Computed properties of Ac3H3I2ClBr3 (Cm)

Ac3H3I2ClBr3 was modelled from AcHClBr (R3m) by replacing 66.7% of the Cl by I in an ordered pattern.

The DFT code relaxed the cell in r2SCAN+D3(BJ), with the DFT code's soft PAW datasets, plane waves to 590 eV, Gaussian smearing of 0.02 eV. A copy was also relaxed with the hybrid HSE06+D3(BJ) and rVV10.

Computing times, on virtual CPUs of a shared Intel Xeon server
Method | k-points | One run
r2SCAN+D3(BJ) | 4×4×4 | 4 min on 2 CPUs
rVV10 | 4×4×4 | 3.1 min on 4 CPUs
r2SCAN+rVV10 | 4×4×4 | 2.5 min on 2 CPUs
HSE06+D3(BJ) | 2×2×2 | 2.9 min on 2 CPUs
One run is the wall time to compute the 12-atom cell from scratch, at fixed geometry with those k-points, plus any analysis of its bands, orbitals and charges, which differs between methods. Semilocal runs correct the energies, forces and stresses of HSE06+D3(BJ) for a coarse k-mesh, and a single run's time leaves them out.

Spin-orbit coupling is left out of the properties listed below, though the crystal holds Ac and I. The formation energy's elemental references include the Br2 molecule and the I2 molecule. HSE06+D3(BJ): In tests on layered crystals, this functional made a layer's own lattice about 1% too small, and put the layers about 3% too close. The HSE06+D3(BJ) k-mesh is coarse, which can put its gap about 0.05 eV off.

Band gap (eV): r2SCAN+D3(BJ) gives 4.47, HSE06+D3(BJ) gives 4.89, rVV10 gives 3.71
Formation energy (eV/atom): r2SCAN+D3(BJ) gives −1.942, rVV10 gives −1.783
Volume per atom (Å³): r2SCAN+D3(BJ) gives 29.80, HSE06+D3(BJ) gives 28.07, rVV10 gives 29.67
Bulk modulus (GPa): rVV10 gives 23

In r2SCAN+D3(BJ) the gap is nearly direct in this ordered cell; the valence edge is mainly I p and H s; the conduction edge is mainly Ac d.

At 0 K, r2SCAN+D3(BJ) finds no imaginary vibration at the zone centre.

data_Ac3H3I2ClBr3
_symmetry_space_group_name_H-M 'Cm'
_symmetry_Int_Tables_number 8
_cell_length_a 7.454
_cell_length_b 12.908
_cell_length_c 7.828
_cell_angle_alpha 90
_cell_angle_beta 108.24
_cell_angle_gamma 90
loop_
_atom_site_label
_atom_site_fract_x
_atom_site_fract_y
_atom_site_fract_z
H1 0.1723 0.1678 0.0131
H2 0.6679 0 0.0114
I1 0.4041 0.1668 0.7081
Cl1 0.9267 0 0.7765
Br1 0.092 0.3341 0.2768
Br2 0.0915 0 0.2843
Ac1 0.34 0.3353 0.0139
Ac2 0.3339 0 0.014